Relaxed structures: V2O3

Films of V2O3 with (11-20) faces were cut to different thicknesses. Each has the bulk's composition, and bare surfaces. The in-plane lattice was held at the bulk's, and all atoms relaxed.

V2O3 (R-3), spin-polarized, relaxed in PBEsol:
{"group": "R-3", "cell": {"a": 4.767, "c": 14.762}, "sites": [["O", "18f", 0.0075, 0.6861, 0.0868], ["V", "3a", 0, 0, 0], ["V", "3b", 0, 0, 0.5], ["V", "6c", 0, 0, 0.1764]]}

V2O3 (R-3), spin-polarized, relaxed in r2SCAN (doubtful):
{"group": "R-3", "cell": {"a": 5.07, "c": 14.176}, "sites": [["O", "18f", 0.0128, 0.3121, 0.0921], ["V", "3a", 0, 0, 0], ["V", "3b", 0, 0, 0.5], ["V", "6c", 0, 0, 0.1916]]}

The (11-20) surface of V2O3 (R-3), 4.8 Å film, spin-polarized, relaxed in PBEsol:
20
Lattice="7.3839 -0.0003 0 -1.2267 5.5033 0 0 0 17.1235" pbc="T T F"
O -0.186 4.28 6.373
O 2.887 1.028 6.735
O 4.883 2.753 6.743
V 1.131 4.901 7.295
V 3.108 2.757 7.502
V 6.611 2.806 7.461
V 4.755 1.003 7.597
O 6.653 0.935 8.008
O 1.194 2.941 8.028
O 3.101 4.636 7.979
O 3.809 1.816 9.115
O 6.135 3.619 9.145
O 0.658 5.314 9.096
V 5.707 1.748 9.526
V 6.128 5.497 9.621
V 2.625 5.449 9.662
V 0.721 3.354 9.828
O 0.191 1.724 10.388
O 4.352 5.501 10.381
O 2.038 3.975 10.751

The (11-20) surface of V2O3 (R-3), 7.2 Å film, spin-polarized, relaxed in PBEsol:
30
Lattice="7.3839 -0.0003 0 -1.2267 5.5033 0 0 0 19.5076" pbc="T T F"
O -0.357 4.355 6.441
O 2.879 0.999 6.684
O 4.84 2.669 6.74
V 1.028 4.914 7.241
V 2.982 2.782 7.492
V 6.527 2.771 7.53
V 4.701 0.979 7.629
O 1.089 2.954 7.958
O 3.023 4.651 7.971
O 6.554 0.929 8.156
O 3.781 1.878 9.022
O 5.993 3.722 9.041
O 0.618 5.404 9.02
V 5.644 1.911 9.618
V 0 0 9.754
V 3.692 0 9.754
V 0.514 3.592 9.89
O 5.54 0.099 10.487
O 0.164 1.781 10.466
O 2.376 3.625 10.486
O -0.396 4.574 11.352
O 3.134 0.852 11.536
O 5.069 2.549 11.55
V 1.456 4.524 11.878
V -0.37 2.732 11.978
V 3.175 2.721 12.015
V 5.129 0.589 12.267
O 1.317 2.833 12.768
O 3.278 4.504 12.823
O 6.514 1.148 13.066

The (11-20) surface of V2O3 (R-3), 7.2 Å film, spin-polarized, relaxed in r2SCAN (doubtful):
30
Lattice="7.5132 0.3789 0 -0.9655 5.473 0 0 0 19.5076" pbc="T T F"
O -0.146 4.551 6.434
O 3.093 1.079 6.52
O 5.11 2.868 6.598
V 6.858 3.244 7.231
V 1.311 5.094 7.189
V 5.002 1.056 7.357
V 3.268 2.886 7.393
O 1.356 3.048 7.739
O 3.291 4.788 7.976
O 6.737 1.426 8.196
O 4.087 1.957 8.879
O 6.338 4.049 8.926
O 0.895 5.427 9
V 0.715 3.473 9.676
V 0 0 9.754
V 3.757 0.189 9.754
V 5.833 2.379 9.831
O 5.653 0.425 10.507
O 0.209 1.803 10.581
O 2.461 3.895 10.629
O -0.189 4.426 11.312
O 3.256 1.064 11.531
O 5.192 2.803 11.769
V 3.28 2.966 12.115
V 1.545 4.796 12.15
V 5.237 0.758 12.318
V -0.311 2.608 12.277
O 1.438 2.984 12.91
O 3.455 4.773 12.988
O 6.694 1.301 13.074

The (11-20) surface of V2O3 (R-3), 9.5 Å film, spin-polarized, relaxed in PBEsol:
40
Lattice="7.3839 -0.0003 0 -1.2267 5.5033 0 0 0 21.8917" pbc="T T F"
O -0.094 3.996 6.166
O 2.772 1.02 6.716
O 4.762 2.776 6.843
V 1.067 4.835 7.224
V 6.548 2.849 7.398
V 2.961 2.758 7.518
V 4.594 0.999 7.646
O 2.964 4.669 7.948
O 6.462 1.034 8.143
O 1.094 2.967 8.105
O 6.05 3.642 9.018
O 0.605 5.36 9.009
O 3.733 1.904 9.051
V 7.337 0.011 9.691
V 3.662 0.001 9.834
V 5.548 1.868 9.809
V 0.536 3.601 9.939
O 4.302 5.497 10.436
O 0.092 1.816 10.474
O 2.319 3.649 10.621
O -0.467 4.606 11.271
O 2.987 0.935 11.418
O 4.934 2.758 11.455
V 1.316 4.654 11.953
V 4.915 0.883 12.083
V -0.583 2.75 12.058
V 3.125 2.741 12.2
O 6.729 0.848 12.84
O 1.247 2.895 12.882
O 3.186 4.613 12.874
O 4.001 1.718 13.749
O 0.758 5.288 13.787
O 6.271 3.586 13.944
V 5.868 1.752 14.245
V -1.109 5.497 14.374
V 2.688 5.405 14.494
V 0.785 3.42 14.668
O 4.474 5.479 15.049
O 0.306 1.731 15.176
O 1.946 4.258 15.725

The (11-20) surface of V2O3 (R-3), 9.5 Å film, spin-polarized, relaxed in r2SCAN (doubtful):
40
Lattice="7.5132 0.3789 0 -0.9655 5.473 0 0 0 21.8917" pbc="T T F"
O -0.202 4.474 6.324
O 3.011 1.032 6.398
O 5.056 2.83 6.462
V 6.769 3.223 7.118
V 1.254 5.045 7.097
V 4.927 0.994 7.202
V 3.198 2.842 7.259
O 1.279 3.037 7.787
O 3.249 4.734 7.855
O 6.639 1.444 8.121
O 4.049 1.889 8.75
O 6.361 4.025 8.87
O 0.868 5.387 8.922
V 2.771 5.583 9.632
V 7.479 0.408 9.673
V 5.713 2.409 9.717
V 0.765 3.454 9.681
O 5.601 0.421 10.381
O 0.104 1.864 10.518
O 2.433 3.906 10.636
O -0.125 4.493 11.256
O 3.17 1.061 11.373
O 5.186 2.884 11.511
V 5.074 0.896 12.175
V 3.308 2.897 12.219
V 1.544 4.945 12.21
V -0.463 2.816 12.26
O 1.44 3.012 12.97
O 3.46 4.752 13.022
O 6.738 1.416 13.142
O 4.148 1.861 13.771
O 6.572 4.044 14.036
O 1.03 5.362 14.105
V 0.076 0.084 14.633
V 5.86 2.311 14.689
V 1.055 3.354 14.795
V 3.052 5.555 14.774
O 5.731 0.475 15.43
O 0.263 1.894 15.493
O 2.51 3.925 15.568
